Relaxed structures: NbTa2O6

Biaxial strain was applied to NbTa2O6 in the (0001) plane. Positive strain is tensile. Indices refer to the conventional cell of the ordered crystal (P-3m1). On the cubic axes of the simpler crystal in which Ta and Nb aren't told apart, (0001) is of the type {111}. The atoms and the rest of the lattice relaxed, so that the only stress is the imposed one.

NbTa2O6 (P-3m1), -2.4% biaxial strain in the (0001) plane, relaxed in PBE:
{"group": "P-3m1", "cell": {"a": 3.54, "c": 8.564}, "sites": [["Nb", "1a", 0, 0, 0], ["O", "2c", 0, 0, 0.2635], ["O", "2d", "1/3", "2/3", 0.4183], ["O", "2d", "1/3", "2/3", 0.9143], ["Ta", "2d", "1/3", "2/3", 0.6744]]}

NbTa2O6 (P-3m1), -1.2% biaxial strain in the (0001) plane, relaxed in PBE:
{"group": "P-3m1", "cell": {"a": 3.583, "c": 8.354}, "sites": [["Nb", "1a", 0, 0, 0], ["O", "2c", 0, 0, 0.2667], ["O", "2d", "1/3", "2/3", 0.4162], ["O", "2d", "1/3", "2/3", 0.9208], ["Ta", "2d", "1/3", "2/3", 0.6759]]}

NbTa2O6 (P-3m1), +1.2% biaxial strain in the (0001) plane, relaxed in PBE:
{"group": "P-3m1", "cell": {"a": 3.67, "c": 8.07}, "sites": [["Nb", "1a", 0, 0, 0], ["O", "2c", 0, 0, 0.2718], ["O", "2d", "1/3", "2/3", 0.4121], ["O", "2d", "1/3", "2/3", 0.9275], ["Ta", "2d", "1/3", "2/3", 0.6764]]}

NbTa2O6 (P-3m1), +2.4% biaxial strain in the (0001) plane, relaxed in PBE:
{"group": "P-3m1", "cell": {"a": 3.714, "c": 7.945}, "sites": [["Nb", "1a", 0, 0, 0], ["O", "2c", 0, 0, 0.2744], ["O", "2d", "1/3", "2/3", 0.4097], ["O", "2d", "1/3", "2/3", 0.9303], ["Ta", "2d", "1/3", "2/3", 0.6763]]}

NbTa2O6 (P-3m1), +2.4% biaxial strain in the (0001) plane, other dimensions held, relaxed in PBE:
{"group": "P-3m1", "cell": {"a": 3.714, "c": 8.203}, "sites": [["Nb", "1a", 0, 0, 0], ["O", "2c", 0, 0, 0.2708], ["O", "2d", "1/3", "2/3", 0.4127], ["O", "2d", "1/3", "2/3", 0.9241], ["Ta", "2d", "1/3", "2/3", 0.6757]]}
